Rb2PbCd2Te4 (C2/m)

This crystal was derived from Rb2PbCd2Se4 (C2/m) by replacing Se by Te.

We optimised the atoms and lattice with plane-wave HSE06 in our DFT code, keeping the symmetry. For comparison we relaxed it with r2SCAN (our DFT code), the machine-learned potential PET-MAD-S 1.6 and r2SCAN+rVV10 (our DFT code).

Computing times, on virtual CPUs of a shared AMD EPYC server
Method | k-points | One run
HSE06 (our DFT code) | 4×2×4 | 67 s on 2 CPUs
r2SCAN (our DFT code) | 6×4×6 | 2.3 min on 1 CPU
r2SCAN+rVV10 (our DFT code) | 6×4×6 | 96 s on 2 CPUs
HLE17 (VASP) | 6×4×6 | not given
HISS (our DFT code) | 4×2×4 | 82 s on 2 CPUs
PET-MAD-S 1.6 | n/a | under 1 s on 1 CPU
One run is the wall time to compute the 9-atom cell from scratch, at fixed geometry with those k-points, plus any analysis of its bands, orbitals and charges, which differs between methods. Semilocal runs correct the energies, forces and stresses of HSE06 (our DFT code) and HISS (our DFT code) for a coarse k-mesh, and a single run's time leaves them out.

Spin-orbit coupling is left out of the properties listed below, though the crystal holds Pb and Te. The HSE06 k-mesh is coarse, which can put its gap about 0.05 eV off.

The crystal is monoclinic (C2/m). Its primitive cell in fractional coordinates:
a, b, c = 4.676, 8.818, 9.034 Å; α, β, γ = 108.56°, 105°, 90°
Te 0.2045 0.1834 0.409
Te 0.7955 0.8166 0.591
Te 0.4836 0.2478 0.9673
Te 0.5164 0.7522 0.0327
Rb 0.1251 0.55 0.2502
Rb 0.8749 0.45 0.7498
Cd 0.3299 0.0214 0.6599
Cd 0.6701 0.9786 0.3401
Pb 0 0 0

Property | Method and value
Band gap (eV) | HSE06 gives 1.85, r2SCAN gives 1.50, r2SCAN+rVV10 gives 1.47
Formation energy (eV/atom) | HSE06 gives −0.795, r2SCAN gives −0.835, PET-MAD-S 1.6 gives −0.854, r2SCAN+rVV10 gives −0.812
Volume per atom (Å³) | HSE06 gives 37.74, r2SCAN gives 37.53, PET-MAD-S 1.6 gives 37.30, r2SCAN+rVV10 gives 36.31
Bulk modulus (GPa) | PET-MAD-S 1.6 gives 19
Harmonic-mean hole mass (m_e) | r2SCAN gives 0.69, r2SCAN+rVV10 gives 0.65
Shear modulus (GPa) | PET-MAD-S 1.6 gives 11

In HSE06 the gap is indirect. HLE17 in the program VASP disagrees on the harmonic-mean hole mass, giving 0.88 m_e.

At 0 K, HSE06 finds no imaginary vibration at the zone centre.